Computed properties of Sr2SnSb2 (Cmc21)

This crystal was built from Sr2ZnSb2 (Cmc21) by replacing Zn by Sn.

Method
VASP relaxed the cell in PBEsol, with PBE PAW potentials (Sr_sv, Sn_d, Sb), a 450 eV cutoff, Gaussian smearing of 0.02 eV. That geometry also served for the hybrid HSE06 (VASP). A copy was also relaxed with the machine-learned potential MACE-MPA-0 and r2SCAN (VASP).

Computing times, on virtual CPUs of a shared Intel Xeon server
Method | k-points | One run
PBEsol (VASP) | 5×3×5 | 3 min on 1 CPU
r2SCAN (VASP) | 5×3×5 | 3.4 min on 4 CPUs
v2-sregTM (VASP) | 5×3×5 | 5.3 min on 2 CPUs
HSEsol (VASP) | 3×2×3 | 3.9 min on 12 CPUs
HSE06 (VASP) | 3×2×3 | 3.9 min on 12 CPUs
MACE-MPA-0 | n/a | under 1 s on 1 CPU
One run is the wall time to compute the 10-atom cell from scratch, at fixed geometry with those k-points, plus any analysis of its bands, orbitals and charges, which differs between methods.

The cell's proportions changed by 37% as it relaxed. Spin-orbit coupling is left out of the properties listed below, though the crystal holds Sb.

Structure
data_Sr2SnSb2
_symmetry_space_group_name_H-M 'Cmc21'
_symmetry_Int_Tables_number 36
_cell_length_a 4.512
_cell_length_b 21.218
_cell_length_c 6.982
_cell_angle_alpha 90
_cell_angle_beta 90
_cell_angle_gamma 90
loop_
_atom_site_label
_atom_site_fract_x
_atom_site_fract_y
_atom_site_fract_z
Sn1 0 0.6079 0.3173
Sr1 0 0.0342 0.0373
Sr2 0 0.1932 0.715
Sb1 0 0.19 0.2226
Sb2 0 0.4223 0.2182

Properties
Property | Method and value
Band gap (eV) | PBEsol gives 0.03, HSE06 gives 0.39, r2SCAN gives 0.33
Formation energy (eV/atom) | PBEsol gives −0.752, MACE-MPA-0 gives −0.748
Volume per atom (Å³) | PBEsol gives 33.43, MACE-MPA-0 gives 35.23, r2SCAN gives 34.90
Bulk modulus (GPa) | PBEsol gives 34, MACE-MPA-0 gives 30, r2SCAN gives 34
Shear modulus (GPa) | PBEsol gives 15, MACE-MPA-0 gives 15, r2SCAN gives 15
Debye temperature from elasticity (K) | PBEsol gives 172, MACE-MPA-0 gives 173, r2SCAN gives 172

Stability
At 0 K, PBEsol finds no imaginary vibration at the zone centre.